KTl2CrO3 (Pnma)

The starting structure is that of KNa2GaO3 (Pnma), with Ga replaced by Cr, and Na replaced by Tl.

VASP relaxed the atoms and the lattice in PBE+U, with PBE PAW potentials (O, K_sv, Cr_pv, Tl_d), a 520 eV cutoff, Gaussian smearing of 0.05 eV, U = 3.7 eV on Cr d and 3×3×2 k-points along the computed cell's own vectors. r2SCAN was run once at that geometry, with no U, from the same starting spins. Its potential for Cr has the 3p shell in the core. The spins are collinear and spin–orbit coupling is left out, so no moment has an orbital part. An atom's moment is the part within a sphere round it, so the atoms' moments needn't add up to the cell's. In a test, such moments on V to Ni lay typically 0.2 to 0.4 μB from measured ordered moments. In a test, a search of spin orders like the one below ended with antiparallel spins for three in four known antiferromagnets, and with parallel ones for seven in eight ferromagnets.

Computing times, on virtual CPUs of a shared server
Method | k-points | Work | Runs | Total CPU time
PBE+U (VASP) | 3×3×2 | 1 cell of 28 atoms, relaxed | 6 | 6.8 h
r2SCAN (VASP) | 3×3×2 | 1 cell of 28 atoms, fixed geometry | 1 | 2.1 h
A total includes any relaxation, mostly from another method's geometry, and further runs for band edges, spin states, other properties or references, whose cells and meshes can differ.

A machine-learned potential finds that the relaxed structure, once disturbed, distorts and gains about 47 meV per atom or more. The atoms moved far, or the cell changed much in shape, as it relaxed. So its bonds may not be those of the starting structure. In a metal, r2SCAN tends to overstate moments. The PBE+U formation energy is against the pure elements, each relaxed by the same method but with no U on Cr. It includes the fitted corrections of Wang et al. (2021) that the Materials Project uses: −0.687 eV for each O and −1.999 eV for each Cr. In a test on known compounds, such values lay typically 0.05 eV per atom from measured enthalpies, and over 0.18 in one case of ten. It doesn't show whether the crystal is stable against other compounds.

The crystal is orthorhombic, Pnma (No. 62), with a = 7.325 Å, b = 7.085 Å, c = 10.873 Å. These and the sites are of the conventional cell, and the computed one has 28 atoms.

Element | Site | Position | Spin moment in PBE+U (μB) | Spin moment in r2SCAN (μB)
O | 4c | 0.1428, 3/4, 0.2078 | −0.03 | −0.02
O | 4a | 0, 0, 0 | −0.01 | −0.02
O | 4c | 0.1684, 1/4, 0.4362 | −0.07 | −0.06
K | 4c | 0.1633, 3/4, 0.4767 | 0.00 | 0.00
Cr | 4c | 0.1312, 3/4, 0.0314 | 2.91 | 2.80
Tl | 8d | 0.4227, 0.0164, 0.2580 | 0.01 | 0.01

Property | Method and value
Net spin moment of the 28-atom cell | PBE+U gives 11.89 μB, r2SCAN gives 11.69 μB
Formation energy | PBE+U gives −1.319 eV/atom
Volume | PBE+U gives 20.15 Å³ per atom

In PBE+U the state given has parallel spins, and no gap or one of under 0.1 eV. Its spins started with sizes of 4 μB on Cr. The crystal was first relaxed from a start with parallel spins, and two other patterns of signs were then tried at that geometry. The first state is the one given. The nearest other had antiparallel spins that cancel, and lay within 1 meV per atom of Cr of it, above or below. So small a difference leaves the true order open. The relaxation kept the symmetry of the atoms and their starting spins. Any distortions of under 0.02 Å were then averaged out.